Crystal record: Cs2SrFeO6 (Fm-3m)

Cs2SrFeO6 was modelled from Rb2SrOsO6 (Fm-3m) by replacing Rb by Cs, then replacing Os by Fe.

Our DFT code relaxed the cell in r2SCAN, with our DFT code's soft PAW datasets, plane waves to 500 eV, Gaussian smearing of 0.02 eV. A copy was also relaxed with PBEsol (our DFT code) and the machine-learned potential PET-OMat-S.

Computing times, on virtual CPUs of a shared AMD EPYC server
Method | k-points | One run
r2SCAN (our DFT code) | 5×5×5 | 41 s on 1 CPU
r2SCAN (VASP) | 5×5×5 | not given
PBEsol (our DFT code) | 5×5×5 | 26 s on 1 CPU
r2SCAN+SOC (VASP) | 5×5×5 | not given
HSE06 (Quantum ESPRESSO) | 3×3×3 | not given
PET-OMat-S | n/a | 1.3 s on 1 CPU
One run is the wall time to compute the 10-atom cell from scratch, at fixed geometry with those k-points, plus any analysis of its bands, orbitals and charges, which differs between methods.

Bulk Cs2SrFeO6 was computed with parallel spins. At its relaxed geometry under PBEsol, the lower of two antiparallel starts ends about 15 meV per magnetic atom lower, so the moment, gap and stability given are not the ground state's. That test may not hold for r2SCAN, which finds much larger moments.

data_Cs2SrFeO6
_symmetry_space_group_name_H-M 'Fm-3m'
_symmetry_Int_Tables_number 225
_cell_length_a 8.757
_cell_length_b 8.757
_cell_length_c 8.757
_cell_angle_alpha 90
_cell_angle_beta 90
_cell_angle_gamma 90
loop_
_atom_site_label
_atom_site_fract_x
_atom_site_fract_y
_atom_site_fract_z
O1 0 0 0.2921
Cs1 0.25 0.25 0.25
Sr1 0 0 0
Fe1 0 0 0.5

Property | Method and value
Band gap (eV) | r2SCAN gives 0.03, PBEsol gives 0.00
Formation energy (eV/atom) | r2SCAN gives −1.335
Spin moment per atom (μB) | r2SCAN gives 0.00, PBEsol gives 0.60
Volume per atom (Å³) | r2SCAN gives 16.79, PET-OMat-S gives 17.20
Bulk modulus (GPa) | PET-OMat-S gives 59

In VASP, r2SCAN converged to another spin state. The hybrid HSE06 in our DFT code has no result, as its spin state isn't that of the method which corrects for its k-mesh. The hybrid HSEsol in our DFT code has no result, as its spin state isn't that of the method which corrects for its k-mesh.

At 0 K, r2SCAN finds it unstable in this magnetic order.